Relaxed structures: MnIr3

Films of MnIr3 with (11-20) faces were cut to different thicknesses. Each has the bulk's composition, and bare surfaces. The in-plane lattice was held at the bulk's, and all atoms relaxed.

MnIr3 (P-6m2), relaxed in PBEsol:
{"group": "P-6m2", "cell": {"a": 2.683, "c": 8.48}, "sites": [["Ir", "1b", 0, 0, 0.5], ["Ir", "2h", "1/3", "2/3", 0.2328], ["Mn", "1a", 0, 0, 0]]}

The (11-20) surface of MnIr3 (P-6m2), 4.0 Å film, spin-polarized, relaxed in PBEsol:
12
Lattice="8.4803 0 0 0 4.6477 0 0 0 15.6828" pbc="T T F"
Ir 2.068 0.933 6.595
Ir 6.412 0.933 6.595
Ir 4.24 2.273 6.556
Mn 0 2.02 6.87
Ir 2.069 3.281 7.841
Ir 6.412 3.281 7.841
Mn 0 4.419 7.841
Ir 4.24 4.586 7.841
Mn 0 2.02 8.812
Ir 2.068 0.933 9.088
Ir 6.412 0.933 9.088
Ir 4.24 2.273 9.127

The (11-20) surface of MnIr3 (P-6m2), 5.4 Å film, spin-polarized, relaxed in PBEsol (doubtful):
16
Lattice="8.4803 0 0 0 4.6477 0 0 0 17.0242" pbc="T T F"
Ir 2.085 0.817 6.57
Ir 6.395 0.817 6.57
Mn 0 2.25 6.57
Ir 4.24 2.258 6.584
Mn 0 0.005 7.771
Ir 1.993 3.165 7.834
Ir 6.487 3.165 7.834
Ir 4.24 4.563 7.839
Ir 1.993 0.842 9.19
Ir 6.487 0.842 9.19
Ir 4.24 2.24 9.185
Mn 0 2.329 9.253
Ir 4.24 4.582 10.44
Ir 2.085 3.141 10.454
Ir 6.395 3.141 10.454
Mn 0 4.574 10.455

The (11-20) surface of MnIr3 (P-6m2), 6.7 Å film, spin-polarized, relaxed in PBEsol (doubtful):
20
Lattice="8.4803 0 0 0 4.6477 0 0 0 18.3656" pbc="T T F"
Mn 0 2.249 6.451
Ir 2.064 0.816 6.595
Ir 6.417 0.816 6.595
Ir 4.24 2.244 6.601
Ir 1.983 3.163 7.772
Ir 6.497 3.163 7.772
Ir 4.24 4.561 7.822
Mn 0 0.005 7.862
Ir 1.992 0.787 9.183
Ir 6.489 0.787 9.183
Ir 4.24 2.316 9.183
Mn 0 2.355 9.183
Mn 0 0.005 10.503
Ir 4.24 4.561 10.544
Ir 1.983 3.163 10.593
Ir 6.497 3.163 10.593
Ir 2.064 0.816 11.771
Ir 6.417 0.816 11.771
Ir 4.24 2.244 11.765
Mn 0 2.249 11.915

The (11-20) surface of MnIr3 (P-6m2), 8.0 Å film, spin-polarized, relaxed in PBEsol (doubtful):
24
Lattice="8.4803 0 0 0 4.6477 0 0 0 19.707" pbc="T T F"
Mn 0 2.251 6.466
Ir 2.057 0.823 6.611
Ir 6.423 0.823 6.611
Ir 4.24 2.237 6.607
Ir 1.988 3.163 7.79
Ir 6.492 3.163 7.79
Ir 4.24 4.553 7.83
Mn 0 0.001 7.922
Mn 0 2.336 9.137
Ir 1.983 0.794 9.2
Ir 6.498 0.794 9.2
Ir 4.24 2.301 9.187
Ir 1.983 3.118 10.507
Ir 6.498 3.118 10.507
Ir 4.24 4.625 10.52
Mn 0 0.012 10.57
Mn 0 2.325 11.785
Ir 1.988 0.839 11.917
Ir 6.492 0.839 11.917
Ir 4.24 2.229 11.877
Ir 2.057 3.146 13.096
Ir 6.423 3.146 13.096
Ir 4.24 4.561 13.099
Mn 0 4.575 13.241
